Relaxed structures: Pt5Se8Te2

In Pt5Se8Te2, one Se atom in 24 (site 5 of 8) was replaced by As or Sb. All runs used one cell of 45 atoms, in which the atoms and the lattice relaxed.

Pt5Se8Te2 (P3m1), relaxed in r2SCAN+D3(BJ):
{"group": "P3m1", "cell": {"a": 3.799, "c": 25.949}, "sites": [["Pt", "1a", 0, 0, 0.1927], ["Pt", "1a", 0, 0, 0.4025], ["Pt", "1a", 0, 0, 0.5957], ["Pt", "1a", 0, 0, 0.8061], ["Pt", "1a", 0, 0, 0.9995], ["Se", "1b", "1/3", "2/3", 0.048], ["Se", "1b", "1/3", "2/3", 0.4513], ["Se", "1b", "1/3", "2/3", 0.8549], ["Se", "1c", "2/3", "1/3", 0.1423], ["Se", "1c", "2/3", "1/3", 0.354], ["Se", "1c", "2/3", "1/3", 0.5453], ["Se", "1c", "2/3", "1/3", 0.7576], ["Se", "1c", "2/3", "1/3", 0.9509], ["Te", "1b", "1/3", "2/3", 0.2481], ["Te", "1b", "1/3", "2/3", 0.6512]]}

Pt5Se8Te2 (P3m1), relaxed in rVV10:
{"group": "P3m1", "cell": {"a": 3.892, "c": 25.92}, "sites": [["Pt", "1a", 0, 0, 0.1935], ["Pt", "1a", 0, 0, 0.4021], ["Pt", "1a", 0, 0, 0.5964], ["Pt", "1a", 0, 0, 0.8053], ["Pt", "1a", 0, 0, 0.9991], ["Se", "1b", "1/3", "2/3", 0.1421], ["Se", "1b", "1/3", "2/3", 0.3526], ["Se", "1b", "1/3", "2/3", 0.5449], ["Se", "1b", "1/3", "2/3", 0.7557], ["Se", "1b", "1/3", "2/3", 0.9496], ["Se", "1c", "2/3", "1/3", 0.0487], ["Se", "1c", "2/3", "1/3", 0.452], ["Se", "1c", "2/3", "1/3", 0.8551], ["Te", "1c", "2/3", "1/3", 0.2499], ["Te", "1c", "2/3", "1/3", 0.6529]]}

As substituting for Se (site 5 of 8) in Pt5Se8Te2 (P3m1), 1 in 24, relaxed in r2SCAN+D3(BJ):
{"group": "P31m", "cell": {"a": 6.589, "c": 25.68}, "sites": [["As", "1a", 0, 0, 0.4504], ["Pt", "3c", 0, 0.3321, 0.4028], ["Pt", "3c", 0, 0.3332, 0.5929], ["Pt", "3c", 0, 0.3333, 0.8053], ["Pt", "3c", 0, 0.3334, 0.0005], ["Pt", "3c", 0, 0.3336, 0.1954], ["Se", "1a", 0, 0, 0.0494], ["Se", "1a", 0, 0, 0.8545], ["Se", "2b", "1/3", "2/3", 0.0494], ["Se", "2b", "1/3", "2/3", 0.4513], ["Se", "2b", "1/3", "2/3", 0.8544], ["Se", "3c", 0, 0.6668, 0.7564], ["Se", "3c", 0, 0.6668, 0.9516], ["Se", "3c", 0, 0.6679, 0.1447], ["Se", "3c", 0, 0.6694, 0.542], ["Se", "3c", 0, 0.6766, 0.3537], ["Te", "1a", 0, 0, 0.2512], ["Te", "1a", 0, 0, 0.6489], ["Te", "2b", "1/3", "2/3", 0.2512], ["Te", "2b", "1/3", "2/3", 0.6488]]}

As substituting for Se (site 5 of 8) in Pt5Se8Te2 (P3m1), 1 in 24, relaxed in rVV10:
{"group": "P31m", "cell": {"a": 6.744, "c": 25.86}, "sites": [["As", "1a", 0, 0, 0.5493], ["Pt", "3c", 0, 0.6663, 0.8053], ["Pt", "3c", 0, 0.6665, 0.0003], ["Pt", "3c", 0, 0.6667, 0.195], ["Pt", "3c", 0, 0.6668, 0.4049], ["Pt", "3c", 0, 0.6684, 0.5976], ["Se", "1a", 0, 0, 0.145], ["Se", "1a", 0, 0, 0.9507], ["Se", "2b", "1/3", "2/3", 0.145], ["Se", "2b", "1/3", "2/3", 0.5483], ["Se", "2b", "1/3", "2/3", 0.9508], ["Se", "3c", 0, 0.3234, 0.6475], ["Se", "3c", 0, 0.3309, 0.4566], ["Se", "3c", 0, 0.3319, 0.8568], ["Se", "3c", 0, 0.3331, 0.0499], ["Se", "3c", 0, 0.3333, 0.2445], ["Te", "1a", 0, 0, 0.3483], ["Te", "1a", 0, 0, 0.7487], ["Te", "2b", "1/3", "2/3", 0.3484], ["Te", "2b", "1/3", "2/3", 0.7488]]}

As substituting for Se (site 5 of 8) in Pt5Se8Te2 (P3m1), 1 in 24, relaxed in HSE06+D3(BJ):
{"group": "P31m", "cell": {"a": 6.552, "c": 23.846}, "sites": [["As", "1a", 0, 0, 0.4533], ["Pt", "3c", 0, 0.333, 0.4023], ["Pt", "3c", 0, 0.3333, 0.8042], ["Pt", "3c", 0, 0.3334, 0.596], ["Pt", "3c", 0, 0.3335, 0.9988], ["Pt", "3c", 0, 0.334, 0.1948], ["Se", "1a", 0, 0, 0.0505], ["Se", "1a", 0, 0, 0.8562], ["Se", "2b", "1/3", "2/3", 0.0505], ["Se", "2b", "1/3", "2/3", 0.4536], ["Se", "2b", "1/3", "2/3", 0.8562], ["Se", "3c", 0, 0.6668, 0.7528], ["Se", "3c", 0, 0.6669, 0.9474], ["Se", "3c", 0, 0.668, 0.1415], ["Se", "3c", 0, 0.6699, 0.5423], ["Se", "3c", 0, 0.676, 0.351], ["Te", "1a", 0, 0, 0.2535], ["Te", "1a", 0, 0, 0.655], ["Te", "2b", "1/3", "2/3", 0.2539], ["Te", "2b", "1/3", "2/3", 0.6548]]}

Sb substituting for Se (site 5 of 8) in Pt5Se8Te2 (P3m1), 1 in 24, relaxed in r2SCAN+D3(BJ):
{"group": "P31m", "cell": {"a": 6.608, "c": 25.64}, "sites": [["Pt", "3c", 0, 0.3318, 0.5949], ["Pt", "3c", 0, 0.3332, 0.8058], ["Pt", "3c", 0, 0.3335, 0.0002], ["Pt", "3c", 0, 0.3338, 0.1946], ["Pt", "3c", 0, 0.338, 0.4006], ["Sb", "1a", 0, 0, 0.4555], ["Se", "1a", 0, 0, 0.049], ["Se", "1a", 0, 0, 0.8549], ["Se", "2b", "1/3", "2/3", 0.049], ["Se", "2b", "1/3", "2/3", 0.4493], ["Se", "2b", "1/3", "2/3", 0.8548], ["Se", "3c", 0, 0.6669, 0.757], ["Se", "3c", 0, 0.6669, 0.9515], ["Se", "3c", 0, 0.6682, 0.144], ["Se", "3c", 0, 0.6693, 0.5439], ["Se", "3c", 0, 0.6814, 0.3513], ["Te", "1a", 0, 0, 0.2501], ["Te", "1a", 0, 0, 0.6518], ["Te", "2b", "1/3", "2/3", 0.2503], ["Te", "2b", "1/3", "2/3", 0.6503]]}

Sb substituting for Se (site 5 of 8) in Pt5Se8Te2 (P3m1), 1 in 24, relaxed in rVV10:
{"group": "P31m", "cell": {"a": 6.763, "c": 25.879}, "sites": [["Pt", "3c", 0, 0.6625, 0.6], ["Pt", "3c", 0, 0.6661, 0.8063], ["Pt", "3c", 0, 0.6665, 0.0005], ["Pt", "3c", 0, 0.6669, 0.1942], ["Pt", "3c", 0, 0.6682, 0.4029], ["Sb", "1a", 0, 0, 0.5444], ["Se", "1a", 0, 0, 0.1444], ["Se", "1a", 0, 0, 0.9511], ["Se", "2b", "1/3", "2/3", 0.1446], ["Se", "2b", "1/3", "2/3", 0.5505], ["Se", "2b", "1/3", "2/3", 0.9512], ["Se", "3c", 0, 0.3188, 0.6499], ["Se", "3c", 0, 0.3315, 0.8575], ["Se", "3c", 0, 0.3317, 0.4545], ["Se", "3c", 0, 0.3331, 0.0499], ["Se", "3c", 0, 0.3332, 0.2436], ["Te", "1a", 0, 0, 0.3457], ["Te", "1a", 0, 0, 0.75], ["Te", "2b", "1/3", "2/3", 0.3469], ["Te", "2b", "1/3", "2/3", 0.7501]]}

Sb substituting for Se (site 5 of 8) in Pt5Se8Te2 (P3m1), 1 in 24, relaxed in HSE06+D3(BJ):
{"group": "P31m", "cell": {"a": 6.567, "c": 23.911}, "sites": [["Pt", "3c", 0, 0.3318, 0.5982], ["Pt", "3c", 0, 0.3332, 0.8051], ["Pt", "3c", 0, 0.3335, 0.9986], ["Pt", "3c", 0, 0.3344, 0.1935], ["Pt", "3c", 0, 0.3391, 0.3999], ["Sb", "1a", 0, 0, 0.4576], ["Se", "1a", 0, 0, 0.05], ["Se", "1a", 0, 0, 0.8569], ["Se", "2b", "1/3", "2/3", 0.05], ["Se", "2b", "1/3", "2/3", 0.4516], ["Se", "2b", "1/3", "2/3", 0.8567], ["Se", "3c", 0, 0.6669, 0.9475], ["Se", "3c", 0, 0.667, 0.754], ["Se", "3c", 0, 0.6684, 0.1406], ["Se", "3c", 0, 0.6684, 0.5447], ["Se", "3c", 0, 0.6808, 0.3485], ["Te", "1a", 0, 0, 0.2516], ["Te", "1a", 0, 0, 0.6579], ["Te", "2b", "1/3", "2/3", 0.2523], ["Te", "2b", "1/3", "2/3", 0.6563]]}
